Relaxed structures: YMnB4

In YMnB4, one Mn atom in 8 was replaced by Ti or Ni. All runs used one cell of 48 atoms, in which the atoms and the lattice relaxed.

YMnB4 (Pbam), spin-polarized, relaxed in PBEsol:
{"group": "Pbam", "cell": {"a": 5.877, "b": 11.364, "c": 3.356}, "sites": [["B", "4h", 0.025, 0.6909, 0.5], ["B", "4h", 0.1122, 0.5462, 0.5], ["B", "4h", 0.1383, 0.9675, 0.5], ["B", "4h", 0.2195, 0.8163, 0.5], ["Mn", "4g", 0.1266, 0.4167, 0], ["Y", "4g", 0.1259, 0.1504, 0]]}

YMnB4 (Pbam), spin-polarized, relaxed in r2SCAN (doubtful):
{"group": "Pbam", "cell": {"a": 5.944, "b": 11.508, "c": 3.393}, "sites": [["B", "4h", 0.0235, 0.6908, 0.5], ["B", "4h", 0.1124, 0.5465, 0.5], ["B", "4h", 0.1386, 0.9679, 0.5], ["B", "4h", 0.2168, 0.8153, 0.5], ["Mn", "4g", 0.1313, 0.4138, 0], ["Y", "4g", 0.1269, 0.1503, 0]]}

Ti substituting for Mn in YMnB4 (Pbam), 1 in 8, spin-polarized, relaxed in PBEsol:
48
Lattice="0 0 6.7634 5.891 -0.0008 3.3817 -0.0016 11.3898 0" pbc="T T T"
B 2.285 0.521 1.694
B 2.804 2.164 1.716
B 1.674 3.576 1.741
B 2.148 5.337 1.737
B 0.648 6.248 1.737
B 0.137 7.88 1.697
B 1.292 9.301 1.695
B 0.814 11.018 1.697
Mn 3.704 0.926 3.382
Y 0.745 1.696 3.382
Y 3.688 3.978 3.382
Mn 0.743 4.744 3.382
Mn 5.167 6.644 3.382
Y 2.218 7.422 3.382
Y 5.151 9.672 3.382
Mn 2.202 10.441 3.382
B 2.804 2.164 5.048
B 1.674 3.576 5.022
B 2.148 5.337 5.027
B 3.76 6.081 5.05
B 0.648 6.248 5.027
B 5.075 0.362 5.078
B 2.285 0.521 5.069
B 4.594 2.081 5.094
B 5.731 3.503 5.111
B 5.21 5.188 5.112
B 4.239 7.789 5.08
B 0.137 7.88 5.066
B 3.089 9.217 5.072
B 1.292 9.301 5.069
B 3.603 10.857 5.074
B 0.814 11.018 5.067
Mn 3.683 0.93 6.763
Y 0.742 1.695 6.763
Y 3.685 3.973 6.763
Ti 0.74 4.768 6.763
Mn 5.133 6.656 6.763
Y 2.207 7.43 6.763
Y 5.141 9.674 6.763
Mn 2.19 10.441 6.763
B 5.075 0.362 8.449
B 4.594 2.081 8.433
B 5.731 3.503 8.416
B 5.21 5.188 8.415
B 4.239 7.789 8.447
B 3.76 6.081 8.477
B 3.089 9.217 8.455
B 3.603 10.857 8.453

Ni substituting for Mn in YMnB4 (Pbam), 1 in 8, spin-polarized, relaxed in PBEsol:
48
Lattice="0 0 6.7109 5.8798 -0.0025 3.3555 -0.0049 11.3764 0" pbc="T T T"
B 2.278 0.524 1.68
B 2.791 2.172 1.682
B 1.653 3.591 1.706
B 2.128 5.319 1.721
B 0.658 6.218 1.698
B 0.146 7.865 1.68
B 1.285 9.289 1.68
B 0.808 11.008 1.679
Mn 3.692 0.941 3.355
Y 0.743 1.711 3.355
Y 3.676 3.979 3.355
Mn 0.741 4.738 3.355
Mn 5.125 6.665 3.355
Y 2.196 7.398 3.355
Y 5.137 9.662 3.355
Mn 2.195 10.428 3.355
B 5.066 0.369 5.036
B 2.278 0.524 5.031
B 4.591 2.089 5.04
B 2.791 2.172 5.029
B 1.653 3.591 5.005
B 5.218 5.157 5.044
B 2.128 5.319 4.989
B 3.746 6.053 5.025
B 0.658 6.218 5.013
B 4.217 7.787 5.033
B 0.146 7.865 5.031
B 3.079 9.207 5.037
B 1.285 9.289 5.031
B 3.593 10.851 5.033
B 0.808 11.008 5.032
B 5.728 3.507 5.077
Mn 3.673 0.943 6.711
Y 0.736 1.704 6.711
Y 3.687 3.975 6.711
Ni 0.802 4.656 6.711
Mn 5.118 6.651 6.711
Y 2.191 7.409 6.711
Y 5.129 9.668 6.711
Mn 2.189 10.433 6.711
B 5.728 3.507 8.345
B 5.066 0.369 8.386
B 4.591 2.089 8.382
B 5.218 5.157 8.378
B 3.746 6.053 8.397
B 4.217 7.787 8.389
B 3.079 9.207 8.385
B 3.593 10.851 8.389

Ni substituting for Mn in YMnB4 (Pbam), 1 in 8, spin-polarized, relaxed in r2SCAN (doubtful):
48
Lattice="0 0 6.8154 5.9308 0.0019 3.4077 0.0036 11.48 0" pbc="T T T"
B 2.297 0.537 1.704
B 2.818 2.201 1.705
B 1.668 3.634 1.731
B 2.146 5.369 1.74
B 0.672 6.265 1.733
B 0.145 7.924 1.708
B 1.29 9.359 1.707
B 0.822 11.11 1.704
Mn 3.746 0.993 3.408
Y 0.754 1.732 3.408
Y 3.71 4.016 3.408
Mn 0.762 4.781 3.408
Mn 5.163 6.72 3.408
Y 2.211 7.461 3.408
Y 5.182 9.763 3.408
Mn 2.192 10.495 3.408
B 5.112 0.377 5.111
B 2.297 0.537 5.111
B 4.646 2.132 5.11
B 2.818 2.201 5.111
B 1.668 3.634 5.084
B 5.792 3.555 5.143
B 5.271 5.203 5.139
B 2.146 5.369 5.076
B 3.785 6.104 5.112
B 0.672 6.265 5.082
B 0.145 7.924 5.108
B 4.258 7.855 5.107
B 3.111 9.29 5.11
B 1.29 9.359 5.109
B 3.635 10.95 5.111
B 0.822 11.11 5.111
Mn 3.736 0.995 6.815
Y 0.748 1.73 6.815
Y 3.72 4.013 6.815
Ni 0.812 4.715 6.815
Mn 5.165 6.709 6.815
Y 2.22 7.467 6.815
Y 5.181 9.757 6.815
Mn 2.188 10.489 6.815
B 5.112 0.377 8.52
B 4.646 2.132 8.521
B 5.792 3.555 8.488
B 5.271 5.203 8.492
B 3.785 6.104 8.519
B 4.258 7.855 8.523
B 3.111 9.29 8.521
B 3.635 10.95 8.52
